Relaxed structures: SrTiO3

The amount of V in SrTiO3 was varied, by putting it in place of one Ti atom in cells of 40 and 20 atoms. In each cell the atoms and the lattice relaxed.

V substituting for Ti in SrTiO3 (Pm-3m), 12.5% V, spin-polarized, relaxed in PBE (VASP):
{"group": "Pm-3m", "cell": {"a": 7.866}, "sites": [["O", "6e", 0, 0, 0.2465], ["O", "6f", 0.2499, 0.5, 0.5], ["O", "12h", 0, 0.2497, 0.5], ["Sr", "8g", 0.2495, 0.2495, 0.2495], ["Ti", "1b", 0.5, 0.5, 0.5], ["Ti", "3c", 0, 0.5, 0.5], ["Ti", "3d", 0, 0, 0.5], ["V", "1a", 0, 0, 0]]}

V substituting for Ti in SrTiO3 (Pm-3m), 25% V, spin-polarized, relaxed in PBE (VASP):
{"group": "Im-3m", "cell": {"a": 7.849}, "sites": [["O", "12d", 0, 0.25, 0.5], ["O", "12e", 0, 0, 0.2465], ["Sr", "8c", 0.25, 0.25, 0.25], ["Ti", "6b", 0, 0, 0.5], ["V", "2a", 0, 0, 0]]}
